Relaxed structures from a DFT study of W on Cu's site in Cu2O (Pn-3m)

They can include metastable forms and reference structures, such as a clean host or a free molecule. Learned potentials proposed many of the starting structures, and made any amorphous part.

A periodic cell (Cu35O18W, charge +3, atomic moments summing to 1.9 μB), relaxed in r2SCAN:
54
Lattice="0 -4.2466 -8.4931 -8.4931 0 4.2466 -4.2466 8.4931 0" pbc="T T T"
W -4.251 4.118 -8.363
O -3.24 1.079 -7.472
Cu -4.207 -2.155 -6.49
Cu -6.263 4.222 -6.452
Cu -2.163 0.03 -6.419
Cu -4.251 2.222 -6.42
O -5.211 -1.014 -5.454
O -1.093 -1.072 -5.406
O -5.239 3.267 -5.252
O -9.512 3.242 -5.21
Cu -4.228 0.073 -4.354
Cu -6.233 -2.002 -4.294
Cu -2.085 -2.083 -4.246
Cu -8.469 0.001 -4.228
Cu -10.695 2.237 -4.214
Cu -6.344 2.206 -4.235
Cu -8.422 4.305 -4.171
Cu -4.146 4.275 -4.165
O -7.331 -3.107 -3.284
O -7.451 1.143 -3.22
O -3.25 1.138 -3.226
O -7.324 5.352 -3.132
Cu -8.489 -2.13 -2.193
Cu -4.238 -2.099 -2.172
Cu -6.425 0.011 -2.2
Cu -2.204 -0.006 -2.246
Cu -4.321 2.126 -2.114
Cu -8.496 2.153 -2.098
Cu -10.612 4.266 -2.135
Cu -4.18 6.366 -2.075
Cu -6.342 4.252 -2.038
O -5.41 -1.11 -1.159
O -5.364 7.466 -1.142
O -5.374 3.108 -0.98
O -9.557 3.219 -1.047
Cu -4.303 -0.093 -0.102
Cu -8.556 -0.044 -0.036
Cu -2.039 1.924 0.026
Cu -10.64 2.183 0.003
Cu -4.305 4.219 0.011
Cu -8.503 4.303 0.007
Cu -10.621 6.301 -0.032
Cu -6.382 6.403 0.014
Cu -6.448 2.04 0.062
O -3.224 0.91 1.004
O -7.492 0.934 1.1
O -7.46 5.367 1.09
O -11.561 5.288 1.176
Cu -6.35 4.291 2.071
Cu -8.493 1.967 2.234
Cu -10.52 4.164 2.197
Cu -8.498 6.392 2.208
Cu -6.457 -0.043 2.262
O -9.502 3.084 3.285

A periodic cell (Cu35O18W, charge +1, atomic moments summing to 1.9 μB), relaxed in r2SCAN:
54
Lattice="0 -4.2466 -8.4931 -8.4931 0 4.2466 -4.2466 8.4931 0" pbc="T T T"
O -3.159 1.121 -7.477
Cu -2.143 0.041 -6.364
Cu -4.177 2.295 -6.443
Cu -4.242 -2.141 -6.264
Cu -6.306 -0.21 -6.297
Cu -6.354 4.288 -6.314
O -9.365 3.015 -5.467
O -1.123 -1.081 -5.307
O -5.327 3.161 -5.26
O -5.318 -1.177 -5.084
O -6.784 -3.578 -4.681
Cu -10.491 2.031 -4.359
Cu -8.388 4.105 -4.32
Cu -2.196 -2.131 -4.233
Cu -8.427 -0.032 -4.216
Cu -4.211 -0.035 -4.16
Cu -6.401 2.137 -4.166
Cu -4.325 4.284 -4.168
W -8.35 -4.017 -4.014
Cu -6.543 -1.873 -3.666
O -3.113 1.096 -3.189
O -7.519 5.28 -3.177
O -7.489 1.098 -3.086
Cu -8.585 -2.254 -2.206
Cu -8.661 2.22 -2.183
Cu -4.208 2.156 -2.143
Cu -6.42 4.234 -2.116
Cu -8.59 6.336 -2.11
Cu -6.421 0.015 -2.042
Cu -2.059 0.152 -1.992
Cu -4.341 6.443 -1.982
Cu -11.104 4.639 -1.875
O -9.787 3.366 -1.242
O -5.302 3.192 -1.071
O -5.312 -1.045 -0.997
O -5.313 7.56 -0.817
Cu -10.66 2.215 -0.077
Cu -8.576 4.199 -0.115
Cu -8.549 -0.027 0.002
Cu -4.216 0.037 0.023
Cu -6.341 2.088 -0.012
Cu -1.959 2.112 0.031
Cu -4.257 4.29 -0.015
Cu -6.314 6.288 0.107
Cu -10.678 6.409 0.074
O -7.415 1.001 1.02
O -7.319 5.014 0.986
O -3.143 1.124 1.082
O -11.79 5.383 1.159
Cu -6.167 -0.136 1.883
Cu -8.517 2.106 2.035
Cu -8.337 6.125 2.043
Cu -10.665 4.293 2.158
O -9.507 3.231 3.126

A periodic cell (Cu35O18W, atomic moments summing to 0.9 μB), relaxed in r2SCAN:
54
Lattice="0 -4.2466 -8.4931 -8.4931 0 4.2466 -4.2466 8.4931 0" pbc="T T T"
O -3.168 1.052 -7.452
Cu -4.224 2.195 -6.398
Cu -4.222 -2.119 -6.3
Cu -6.248 -0.117 -6.339
Cu -2.123 -0.001 -6.336
Cu -6.346 4.246 -6.318
O -9.398 2.93 -5.482
O -1.044 -1.092 -5.297
O -5.393 3.086 -5.224
O -5.245 -1.083 -5.148
O -6.475 -3.536 -4.53
Cu -10.546 1.985 -4.365
Cu -8.415 4.078 -4.374
Cu -2.154 -2.149 -4.262
Cu -8.566 0.032 -4.181
Cu -4.166 0.016 -4.161
Cu -2.171 2.217 -4.234
W -8.131 -3.948 -4.062
Cu -6.478 2.111 -4.118
Cu -4.404 4.231 -4.148
Cu -6.725 -1.661 -3.973
O -7.519 5.271 -3.25
O -3.118 1.103 -3.095
O -7.569 1.096 -3.029
Cu -8.559 -2.206 -2.341
Cu -6.465 -0.031 -2.057
Cu -8.688 2.23 -2.094
Cu -4.259 2.171 -2.1
Cu -6.456 4.236 -2.147
Cu -8.501 6.359 -2.139
Cu -4.253 6.496 -2.001
Cu -2.015 0.152 -1.947
Cu -11.262 4.328 -1.865
O -5.3 -1.075 -1.058
O -5.375 3.2 -1.051
O -9.763 3.372 -1.115
O -5.172 7.627 -0.804
Cu -8.52 4.244 -0.085
Cu -8.517 -0.016 0.039
Cu -4.208 -0.021 0.006
Cu -6.369 2.084 0.039
Cu -2.04 2.127 0.023
Cu -4.278 4.234 0.017
Cu -10.713 6.381 -0.034
Cu -6.22 6.383 0.104
O -7.244 5.099 0.939
O -7.421 1.013 1.109
O -3.159 1.07 1.084
O -11.832 5.391 1.077
Cu -6.201 -0.201 1.891
Cu -8.322 6.122 2.009
Cu -8.506 2.127 2.149
Cu -10.709 4.327 2.091
O -9.596 3.276 3.114

A periodic cell (Cu35O18W, charge +2, atomic moments summing to 2.9 μB), relaxed in r2SCAN:
54
Lattice="0 -4.2466 -8.4931 -8.4931 0 4.2466 -4.2466 8.4931 0" pbc="T T T"
W -4.249 4.098 -8.353
O -3.2 1.04 -7.441
Cu -4.197 -2.16 -6.467
Cu -2.132 -0.031 -6.405
Cu -4.237 2.179 -6.394
Cu -6.265 4.207 -6.432
O -1.055 -1.109 -5.378
O -5.203 -1.009 -5.449
O -9.508 3.236 -5.233
O -5.245 3.227 -5.23
Cu -6.239 -2.019 -4.328
Cu -4.226 0.071 -4.341
Cu -2.081 -2.104 -4.236
Cu -8.488 0.001 -4.242
Cu -10.686 2.221 -4.215
Cu -6.356 2.175 -4.218
Cu -8.426 4.301 -4.195
Cu -4.175 4.267 -4.154
O -7.327 -3.116 -3.315
O -7.466 1.114 -3.208
O -3.254 1.149 -3.227
O -7.352 5.352 -3.133
Cu -8.504 -2.181 -2.207
Cu -4.251 -2.092 -2.165
Cu -6.429 0.005 -2.179
Cu -2.218 0.039 -2.21
Cu -10.622 4.225 -2.183
Cu -8.509 2.141 -2.104
Cu -4.314 2.141 -2.112
Cu -6.357 4.26 -2.046
Cu -4.16 6.416 -2.04
O -5.402 -1.102 -1.139
O -9.563 3.219 -1.058
O -5.383 7.492 -1.129
O -5.364 3.14 -0.992
Cu -4.318 -0.07 -0.068
Cu -8.527 -0.05 -0.03
Cu -2.068 1.975 0.017
Cu -6.43 2.063 0.045
Cu -10.639 2.184 -0.002
Cu -4.285 4.223 0.017
Cu -8.508 4.292 0.003
Cu -10.627 6.312 -0.024
Cu -6.363 6.42 0.059
O -3.213 0.922 1.016
O -7.478 0.967 1.083
O -7.459 5.351 1.083
O -11.601 5.315 1.165
Cu -6.35 4.278 2.068
Cu -6.414 -0.024 2.209
Cu -8.494 2.034 2.171
Cu -10.548 4.203 2.181
Cu -8.488 6.392 2.192
O -9.522 3.111 3.246

A periodic cell (Cu79O40W, charge +1, atomic moments summing to 1.9 μB), relaxed in r2SCAN:
120
Lattice="4.2466 8.4931 8.4931 8.4931 -4.2466 8.4931 4.2466 8.4931 -8.4931" pbc="T T T"
Cu 6.386 6.462 -4.276
Cu 6.356 10.588 -4.12
O 5.395 5.38 -3.157
O 5.28 9.497 -3.103
Cu 6.394 4.261 -2.085
Cu 8.585 6.317 -2.145
Cu 4.261 6.36 -2.083
Cu 6.403 8.446 -2.084
Cu 8.512 10.564 -2.082
Cu 2.131 4.153 -1.958
Cu 6.375 12.712 -2.029
O 7.54 7.397 -1.081
O 7.471 11.645 -1.004
O 3.099 3.081 -0.81
Cu 8.496 4.223 0.023
Cu 10.85 6.243 -0.008
Cu 6.461 6.35 -0.014
Cu 8.572 8.464 0.008
Cu 6.367 10.572 0.01
Cu 8.526 12.741 0.034
Cu 6.257 2.117 0.061
Cu 4.245 4.213 0.071
W 0.155 0.111 0.206
Cu 2.048 2.162 0.598
O 5.353 5.326 1.044
O 9.627 5.281 1.027
O 5.277 9.514 1.045
O 5.161 1.059 1.108
O 9.638 9.504 1.094
O 9.57 13.868 1.058
Cu 12.769 6.031 2.09
Cu 4.237 6.331 2.113
Cu 8.558 6.359 2.076
Cu 10.722 8.444 2.145
Cu 6.397 8.463 2.073
Cu 8.595 10.63 2.113
Cu 10.637 12.793 2.124
Cu 1.797 0.16 2.153
Cu 4.105 2.107 2.194
Cu 8.384 2.089 2.196
Cu 2.096 4.172 2.223
Cu 10.643 4.238 2.155
Cu 6.375 4.273 2.152
Cu 8.518 14.903 2.163
O 3.08 -0.933 3.073
O 11.82 7.344 3.134
O 7.495 7.421 3.134
O 7.573 11.784 3.128
O 11.629 3.132 3.247
O 11.663 11.698 3.205
O 7.389 3.21 3.261
O 3.18 3.2 3.359
Cu 6.448 10.658 4.047
Cu 4.183 0.008 4.211
Cu 10.698 6.36 4.22
Cu 8.487 8.538 4.234
Cu 8.587 12.83 4.248
Cu 8.509 -0.063 4.258
Cu 10.603 2.042 4.319
Cu 6.343 2.109 4.308
Cu 12.721 4.213 4.287
Cu 4.284 4.289 4.346
Cu 8.506 4.254 4.284
Cu 6.398 6.427 4.252
Cu 12.762 8.427 4.292
Cu 10.575 10.679 4.293
Cu 12.77 12.709 4.278
O 5.332 9.543 4.967
O 5.286 0.99 5.32
O 9.62 5.314 5.291
O 9.473 9.648 5.345
O 13.908 13.704 5.339
O 9.595 0.932 5.385
O 5.327 5.407 5.375
O 13.759 9.502 5.422
Cu 8.511 -2.051 6.02
Cu 6.478 8.467 6.017
Cu 8.514 6.37 6.327
Cu 6.392 -0.061 6.358
Cu 8.52 2.046 6.392
Cu 10.615 4.216 6.39
Cu 6.388 4.26 6.362
Cu 12.681 6.339 6.401
Cu 10.521 8.523 6.365
Cu 4.233 6.344 6.536
Cu 8.425 10.627 6.522
Cu 12.699 10.582 6.468
Cu 14.851 12.635 6.521
O 7.535 -1.121 7.338
O 7.407 7.462 7.311
O 7.445 3.162 7.399
O 11.567 7.411 7.401
O 11.62 3.109 7.47
O 11.625 11.649 7.513
O 5.389 9.567 7.626
O 15.923 11.636 7.697
Cu 8.436 8.491 8.446
Cu 8.54 -0.074 8.485
Cu 6.409 2.102 8.5
Cu 8.473 4.22 8.504
Cu 12.695 4.193 8.502
Cu 10.529 6.348 8.498
Cu 6.284 6.555 8.474
Cu 12.606 8.44 8.518
Cu 10.573 2.046 8.557
Cu 14.754 10.533 8.62
O 9.523 0.977 9.64
O 9.48 5.304 9.602
O 13.649 9.473 9.632
Cu 10.528 4.193 10.639
Cu 8.409 6.426 10.599
Cu 12.689 6.36 10.565
Cu 10.521 8.499 10.626
Cu 14.838 8.495 10.644
Cu 8.461 2.077 10.675
O 11.644 7.446 11.636
O 11.568 3.056 11.659
Cu 12.702 4.177 12.565
Cu 10.674 6.322 12.744
Cu 10.561 2.055 12.823

A periodic cell (Cu79O40W, charge -1), relaxed in r2SCAN:
120
Lattice="4.2466 8.4931 8.4931 8.4931 -4.2466 8.4931 4.2466 8.4931 -8.4931" pbc="T T T"
Cu 5.903 8.304 -6.228
Cu 6.393 6.354 -4.252
Cu 6.244 10.524 -4.293
O 5.341 5.299 -3.164
O 5.194 9.456 -3.19
Cu 4.257 6.364 -2.117
Cu 8.597 6.375 -2.136
Cu 6.339 8.47 -2.145
Cu 8.335 10.691 -2.12
Cu 6.381 4.275 -2.026
O 7.519 7.488 -1.128
O 7.333 11.721 -0.976
O 3.046 3.222 -0.907
O 7.399 3.242 -0.874
Cu 6.423 6.449 -0.064
Cu 6.22 2.149 0.05
Cu 4.175 4.331 0.007
Cu 8.567 4.392 -0.008
Cu 8.5 8.566 0.005
Cu 10.572 10.633 0.023
Cu 11.53 6.186 0.065
Cu 6.281 10.627 0.066
Cu 8.494 12.677 0.09
W 0.415 0.108 0.167
Cu 1.586 2.542 0.297
O 9.712 5.565 0.818
O 5.057 1.037 0.964
O 5.286 5.439 0.981
O 5.232 9.562 1.139
O 9.568 9.554 1.143
O 9.58 13.731 1.127
Cu 10.627 4.411 1.959
Cu 8.611 6.477 1.963
Cu 4.048 2.126 2.067
Cu 8.362 2.128 2.101
Cu 6.291 4.338 2.055
Cu 12.865 5.998 2.127
Cu 4.223 6.422 2.12
Cu 6.381 8.499 2.12
Cu 10.715 8.506 2.15
Cu 8.453 14.876 2.113
Cu 8.489 10.637 2.176
Cu 10.645 12.728 2.239
O 3.14 -1.07 3.12
O 7.314 3.244 3.121
O 11.457 3.168 3.079
O 7.506 7.415 3.105
O 11.886 7.437 3.091
O 3.052 3.194 3.202
O 7.4 11.726 3.195
O 11.708 11.74 3.379
Cu 8.503 4.234 4.115
Cu 10.771 6.367 4.078
Cu 4.118 0.046 4.18
Cu 8.385 -0.006 4.231
Cu 10.47 2.095 4.184
Cu 6.213 2.219 4.176
Cu 12.604 4.2 4.151
Cu 4.146 4.277 4.207
Cu 6.395 6.383 4.177
Cu 8.46 8.527 4.242
Cu 6.334 10.64 4.238
Cu 12.739 8.525 4.29
Cu 8.479 12.763 4.274
Cu 10.566 10.678 4.368
Cu 12.854 12.736 4.435
O 9.719 5.225 5.073
O 5.102 1.196 5.218
O 5.271 5.329 5.22
O 9.49 1.019 5.307
O 5.303 9.55 5.287
O 9.419 9.639 5.371
O 13.71 9.623 5.417
O 14.008 13.725 5.487
Cu 6.484 8.27 6.072
Cu 8.432 -2.001 6.244
Cu 8.62 6.184 6.175
Cu 6.205 0.17 6.267
Cu 6.311 4.242 6.297
Cu 10.683 4.196 6.26
Cu 12.679 6.344 6.343
Cu 10.55 0.001 6.429
Cu 8.427 2.11 6.355
Cu 10.517 8.54 6.37
Cu 4.342 6.342 6.453
Cu 14.769 8.547 6.465
Cu 8.363 10.695 6.475
Cu 12.666 10.669 6.518
Cu 15.195 12.879 6.678
O 7.506 7.138 7.239
O 7.357 -0.814 7.253
O 7.359 3.197 7.401
O 11.674 3.181 7.433
O 11.616 7.442 7.374
O 16.174 11.6 7.728
O 6.141 9.248 7.964
Cu 8.482 8.282 8.346
Cu 8.402 0.172 8.423
Cu 10.57 2.183 8.519
Cu 8.463 4.222 8.469
Cu 12.706 4.263 8.512
Cu 6.427 6.22 8.457
Cu 10.567 6.367 8.455
Cu 12.644 8.49 8.484
Cu 14.865 10.616 8.604
O 9.547 5.268 9.539
O 9.463 1.166 9.587
O 13.697 9.554 9.561
Cu 10.422 8.532 10.543
Cu 10.49 0.016 10.613
Cu 10.595 4.233 10.648
Cu 8.466 6.373 10.556
Cu 12.622 6.417 10.623
Cu 14.792 8.525 10.639
Cu 8.442 2.18 10.732
O 11.513 7.501 11.625
O 11.633 3.158 11.737
Cu 10.555 2.133 12.819
Cu 12.724 4.234 12.756
Cu 10.625 6.36 12.788

A periodic cell (Cu79O40W, atomic moments summing to 0.9 μB), relaxed in r2SCAN:
120
Lattice="4.2466 8.4931 8.4931 8.4931 -4.2466 8.4931 4.2466 8.4931 -8.4931" pbc="T T T"
Cu 5.738 8.548 -6.19
Cu 6.349 6.47 -4.343
Cu 6.283 10.592 -4.289
O 5.361 5.369 -3.233
O 5.254 9.539 -3.177
Cu 6.374 4.297 -2.121
Cu 4.288 6.37 -2.11
Cu 8.563 6.386 -2.119
Cu 6.384 8.509 -2.146
Cu 8.421 10.647 -2.134
Cu 2.137 4.19 -2.032
O 7.482 7.466 -1.098
O 7.389 11.701 -1.034
O 3.216 3.184 -0.946
Cu 6.254 2.136 0.005
Cu 8.52 4.24 0.017
Cu 4.275 4.312 0.021
Cu 6.393 6.437 -0.023
Cu 10.783 6.38 -0.013
Cu 8.502 8.536 0.002
Cu 6.325 10.649 0.04
Cu 10.579 10.669 0.002
Cu 8.488 12.754 -0.003
W 0.346 0.305 0.122
Cu 1.805 2.606 0.333
O 5.108 1.067 0.983
O 9.659 5.295 1.006
O 9.542 13.868 1.001
O 5.315 5.416 1.066
O 5.275 9.602 1.13
O 9.543 9.597 1.093
Cu 12.673 6.255 1.88
Cu 8.555 6.348 2.044
Cu 8.435 2.095 2.09
Cu 4.108 2.169 2.074
Cu 10.658 4.236 2.147
Cu 6.339 4.29 2.099
Cu 4.219 6.431 2.146
Cu 6.375 8.499 2.116
Cu 10.641 8.54 2.137
Cu 10.568 12.848 2.138
Cu 8.469 14.959 2.077
Cu 8.46 10.641 2.165
O 3.027 -0.888 3.022
O 7.361 3.166 3.134
O 7.47 7.39 3.102
O 11.784 7.47 3.109
O 3.092 3.227 3.192
O 7.395 11.699 3.238
O 11.56 3.084 3.278
O 11.59 11.827 3.283
Cu 4.107 0.081 4.142
Cu 8.542 4.148 4.145
Cu 10.741 6.359 4.133
Cu 6.266 2.141 4.194
Cu 4.175 4.292 4.234
Cu 6.363 6.39 4.205
Cu 8.48 8.484 4.203
Cu 8.402 -0.033 4.254
Cu 10.525 1.994 4.322
Cu 12.635 4.19 4.316
Cu 12.729 8.539 4.262
Cu 6.345 10.603 4.288
Cu 10.558 10.682 4.294
Cu 8.496 12.769 4.267
Cu 12.744 12.801 4.335
O 9.744 5.148 5.11
O 5.183 1.092 5.247
O 5.251 5.36 5.279
O 5.293 9.531 5.349
O 9.503 9.561 5.305
O 9.488 0.924 5.396
O 13.756 9.607 5.37
O 13.905 13.768 5.393
Cu 6.501 8.284 6.1
Cu 8.656 6.155 6.178
Cu 6.304 0.072 6.288
Cu 10.704 4.162 6.335
Cu 6.323 4.259 6.312
Cu 8.461 -2.095 6.392
Cu 8.449 2.07 6.401
Cu 12.719 6.371 6.39
Cu 10.578 8.503 6.371
Cu 14.821 8.53 6.413
Cu 8.485 10.638 6.419
Cu 12.691 10.658 6.44
Cu 4.292 6.427 6.457
Cu 15.005 12.816 6.546
O 7.582 7.191 7.212
O 7.422 -0.9 7.364
O 7.395 3.211 7.394
O 11.639 7.429 7.439
O 11.724 3.157 7.491
O 11.619 11.712 7.498
O 16.103 11.786 7.668
O 6.218 9.256 8.11
Cu 6.437 6.273 8.348
Cu 8.554 8.325 8.339
Cu 8.47 0.122 8.512
Cu 8.457 4.264 8.486
Cu 12.744 4.271 8.544
Cu 10.56 6.384 8.522
Cu 12.711 8.498 8.488
Cu 10.592 2.187 8.565
Cu 14.929 10.688 8.614
O 13.796 9.559 9.535
O 9.459 1.212 9.645
O 9.478 5.334 9.596
Cu 8.37 6.492 10.532
Cu 10.511 0.07 10.648
Cu 12.664 6.428 10.635
Cu 10.455 8.545 10.556
Cu 14.828 8.506 10.648
Cu 8.401 2.274 10.708
Cu 10.545 4.287 10.672
O 11.544 7.504 11.626
O 11.627 3.216 11.716
Cu 10.585 2.17 12.811
Cu 12.716 4.261 12.764
Cu 10.598 6.399 12.76

A periodic cell (Cu79O40W, charge +2, atomic moments summing to 2.9 μB), relaxed in r2SCAN:
120
Lattice="4.2466 8.4931 8.4931 8.4931 -4.2466 8.4931 4.2466 8.4931 -8.4931" pbc="T T T"
Cu 6.357 6.391 -4.267
Cu 6.387 10.62 -4.284
Cu 4.253 8.499 -4.199
O 5.29 5.33 -3.218
O 5.338 9.584 -3.197
Cu 2.185 4.293 -2.159
Cu 6.36 4.26 -2.171
Cu 8.448 6.396 -2.158
Cu 4.252 6.388 -2.129
Cu 6.382 8.509 -2.126
Cu 8.529 10.586 -2.13
Cu 6.396 12.742 -2.133
O 3.319 3.268 -1.141
O 7.428 7.44 -1.053
O 7.454 11.665 -1.093
Cu 2.263 2.225 -0.067
Cu 8.476 4.23 -0.033
Cu 4.339 4.297 -0.011
Cu 10.683 6.272 0.02
Cu 6.397 6.376 0.029
Cu 4.277 8.496 0.009
Cu 8.512 8.466 0.012
Cu 6.399 10.609 -0.013
Cu 10.634 10.563 0.02
Cu 8.51 12.699 -0.009
W 8.509 16.808 0.145
O 1.145 1.135 0.929
O 5.345 1.08 1.056
O 9.561 5.237 1.052
O 5.356 5.323 1.116
O 5.359 9.541 1.064
O 9.587 9.492 1.085
O 9.547 13.75 1.083
Cu 2.128 0.006 2.053
Cu 4.271 2.131 2.109
Cu 8.523 2.09 2.136
Cu 2.156 4.233 2.101
Cu 10.724 4.21 2.062
Cu 8.493 6.294 2.119
Cu 12.718 6.318 2.057
Cu 4.261 6.377 2.146
Cu 6.404 8.465 2.127
Cu 8.513 10.559 2.129
Cu 6.402 12.719 2.125
Cu 10.622 12.685 2.124
Cu 8.502 14.901 2.097
Cu 6.411 4.245 2.16
Cu 10.646 8.447 2.158
O 3.165 -1.044 3.153
O 7.459 3.15 3.195
O 3.218 3.192 3.175
O 11.697 3.169 3.248
O 7.446 7.373 3.179
O 11.711 7.362 3.194
O 7.457 11.644 3.176
O 11.676 11.603 3.172
Cu 4.239 -0.001 4.232
Cu 8.504 -0.018 4.246
Cu 8.516 8.414 4.242
Cu 4.255 8.5 4.222
Cu 12.766 8.46 4.239
Cu 10.623 10.539 4.237
Cu 6.392 10.577 4.242
Cu 8.5 12.733 4.225
Cu 12.689 12.745 4.186
Cu 6.401 2.085 4.258
Cu 10.602 2.119 4.279
Cu 4.28 4.239 4.265
Cu 8.499 4.227 4.26
Cu 6.396 6.32 4.256
Cu 10.632 6.336 4.273
O 13.722 13.872 5.206
O 5.336 1.014 5.309
O 9.528 1.054 5.323
O 9.552 5.289 5.326
O 5.332 9.512 5.319
O 9.571 9.475 5.306
O 13.817 9.544 5.303
O 5.332 5.296 5.354
Cu 14.774 12.774 6.224
Cu 8.58 10.625 6.329
Cu 8.517 -2.185 6.398
Cu 6.388 -0.047 6.389
Cu 8.495 2.129 6.393
Cu 6.389 4.205 6.386
Cu 10.617 4.232 6.388
Cu 4.313 6.401 6.421
Cu 8.51 6.357 6.402
Cu 12.769 6.381 6.376
Cu 6.335 8.446 6.437
Cu 10.64 8.445 6.387
Cu 12.766 10.626 6.353
O 15.867 11.774 7.334
O 7.456 -1.117 7.449
O 11.7 3.193 7.449
O 11.674 11.686 7.377
O 7.435 3.165 7.476
O 7.457 7.419 7.48
O 11.725 7.43 7.464
Cu 8.515 -0.032 8.486
Cu 10.641 2.119 8.496
Cu 8.5 4.24 8.512
Cu 6.295 6.42 8.526
Cu 10.643 6.361 8.496
Cu 8.536 8.501 8.501
Cu 12.799 8.498 8.507
Cu 10.642 10.623 8.466
Cu 14.874 10.676 8.483
O 9.583 1.031 9.532
O 9.556 5.32 9.55
O 13.87 9.57 9.559
Cu 8.509 2.071 10.601
Cu 10.614 4.243 10.6
Cu 8.501 6.378 10.617
Cu 12.791 6.362 10.604
Cu 10.66 8.499 10.591
O 11.72 7.428 11.644
O 11.67 3.191 11.677
Cu 10.614 2.128 12.736
Cu 10.595 6.408 12.669

A periodic cell (Cu35O18W, charge +2, net moment 3 μB), relaxed in HSE06:
54
Lattice="0 -4.2466 -8.4931 -8.4931 0 4.2466 -4.2466 8.4931 0" pbc="T T T"
W -4.248 4.083 -8.333
O -3.196 1.057 -7.446
Cu -4.202 -2.163 -6.449
Cu -2.13 -0.014 -6.398
Cu -4.231 2.172 -6.394
Cu -6.288 4.211 -6.418
O -1.067 -1.09 -5.354
O -5.21 -1.014 -5.434
O -5.252 3.219 -5.263
O -9.529 3.232 -5.241
Cu -6.253 -2.031 -4.329
Cu -4.233 0.065 -4.326
Cu -2.094 -2.114 -4.244
Cu -8.493 0.004 -4.24
Cu -10.663 2.193 -4.225
Cu -6.359 2.169 -4.229
Cu -8.432 4.288 -4.204
Cu -4.189 4.268 -4.184
O -7.359 -3.133 -3.297
O -7.458 1.105 -3.21
O -3.253 1.145 -3.222
O -7.368 5.348 -3.142
Cu -8.491 -2.137 -2.174
Cu -4.252 -2.103 -2.151
Cu -6.424 0.01 -2.173
Cu -2.207 0.041 -2.206
Cu -10.588 4.249 -2.157
Cu -8.497 2.139 -2.112
Cu -4.308 2.151 -2.111
Cu -6.358 4.261 -2.063
Cu -4.188 6.382 -2.094
O -5.388 -1.093 -1.136
O -9.551 3.203 -1.055
O -5.352 7.49 -1.113
O -5.357 3.159 -0.999
Cu -4.308 -0.062 -0.059
Cu -8.517 -0.041 -0.022
Cu -2.074 1.995 0.01
Cu -6.419 2.07 0.036
Cu -10.631 2.167 -0.004
Cu -4.266 4.22 0.017
Cu -8.501 4.267 0.019
Cu -10.618 6.337 -0.015
Cu -6.391 6.398 0.028
O -3.193 0.938 1.017
O -7.474 0.985 1.09
O -11.601 5.299 1.131
O -7.461 5.343 1.091
Cu -6.353 4.276 2.084
Cu -6.411 -0.02 2.196
Cu -8.496 2.049 2.176
Cu -10.561 4.204 2.179
Cu -8.502 6.393 2.179
O -9.528 3.12 3.246

A periodic cell (Cu35O18W, charge +1, net moment 2 μB), relaxed in HSE06:
54
Lattice="0 -4.2466 -8.4931 -8.4931 0 4.2466 -4.2466 8.4931 0" pbc="T T T"
O -3.157 1.13 -7.472
Cu -2.15 0.037 -6.364
Cu -4.194 2.248 -6.422
Cu -4.245 -2.133 -6.271
Cu -6.308 -0.165 -6.292
Cu -6.363 4.272 -6.323
O -9.381 3.041 -5.455
O -1.133 -1.079 -5.302
O -5.328 3.158 -5.275
O -5.308 -1.145 -5.109
O -6.851 -3.568 -4.674
Cu -10.51 2.073 -4.342
Cu -8.419 4.146 -4.311
Cu -2.189 -2.123 -4.21
Cu -8.456 -0.022 -4.208
Cu -4.214 0.002 -4.183
Cu -6.396 2.114 -4.182
Cu -4.314 4.272 -4.184
W -8.374 -4.014 -4.016
Cu -6.526 -1.86 -3.693
O -3.124 1.104 -3.175
O -7.506 5.285 -3.164
O -7.479 1.08 -3.092
Cu -8.57 -2.268 -2.154
Cu -8.626 2.205 -2.16
Cu -4.219 2.155 -2.127
Cu -6.4 4.251 -2.107
Cu -8.567 6.35 -2.102
Cu -6.416 0.011 -2.039
Cu -2.085 0.104 -2.014
Cu -4.309 6.439 -2.001
Cu -11.044 4.58 -1.916
O -9.749 3.332 -1.213
O -5.296 3.201 -1.059
O -5.314 -1.052 -1.003
O -5.304 7.548 -0.825
Cu -10.649 2.203 -0.059
Cu -8.554 4.183 -0.092
Cu -8.55 -0.02 -0.014
Cu -4.207 0.019 0.023
Cu -6.353 2.099 -0.019
Cu -2.005 2.125 0.021
Cu -4.233 4.271 0.003
Cu -10.682 6.384 0.042
Cu -6.332 6.292 0.098
O -7.421 1.007 1.005
O -7.335 5.046 1.005
O -3.143 1.114 1.085
O -11.775 5.365 1.14
Cu -6.185 -0.132 1.877
Cu -8.505 2.119 2.031
Cu -8.357 6.161 2.042
Cu -10.645 4.286 2.14
O -9.513 3.215 3.137

A periodic cell (Cu35O18W, net moment 1 μB), relaxed in HSE06:
54
Lattice="0 -4.2466 -8.4931 -8.4931 0 4.2466 -4.2466 8.4931 0" pbc="T T T"
O -3.157 1.054 -7.443
Cu -4.237 2.139 -6.363
Cu -4.214 -2.126 -6.314
Cu -6.242 -0.074 -6.349
Cu -2.121 -0.013 -6.344
Cu -6.356 4.241 -6.335
O -9.42 2.966 -5.462
O -1.068 -1.095 -5.28
O -5.234 -1.062 -5.189
O -5.4 3.092 -5.242
O -6.546 -3.512 -4.543
Cu -10.556 2.031 -4.329
Cu -8.447 4.112 -4.341
Cu -2.158 -2.144 -4.229
Cu -8.556 0.023 -4.191
Cu -4.174 0.031 -4.176
Cu -2.163 2.188 -4.21
Cu -4.385 4.236 -4.19
W -8.161 -3.937 -4.093
Cu -6.474 2.099 -4.139
Cu -6.667 -1.637 -3.936
O -7.516 5.275 -3.216
O -3.126 1.084 -3.084
O -7.559 1.087 -3.044
Cu -8.578 -2.23 -2.281
Cu -4.299 -2.135 -2.145
Cu -4.252 2.15 -2.085
Cu -8.661 2.21 -2.074
Cu -6.432 4.253 -2.126
Cu -6.456 0.007 -2.037
Cu -2.028 0.112 -1.959
Cu -4.253 6.479 -2.02
Cu -11.184 4.268 -1.931
O -5.322 -1.07 -1.051
O -5.352 3.206 -1.051
O -9.735 3.328 -1.077
O -5.163 7.616 -0.816
Cu -8.51 4.226 -0.051
Cu -8.525 -0.014 0.025
Cu -4.221 -0.016 0.003
Cu -6.381 2.104 0.018
Cu -2.043 2.142 0.018
Cu -4.245 4.236 0.01
Cu -10.707 6.349 -0.042
Cu -6.236 6.391 0.083
O -7.264 5.142 0.956
O -7.424 1.02 1.077
O -3.153 1.069 1.066
O -11.82 5.366 1.074
Cu -6.233 -0.191 1.9
Cu -8.348 6.171 2.01
Cu -8.493 2.133 2.125
Cu -10.696 4.304 2.088
O -9.578 3.263 3.115
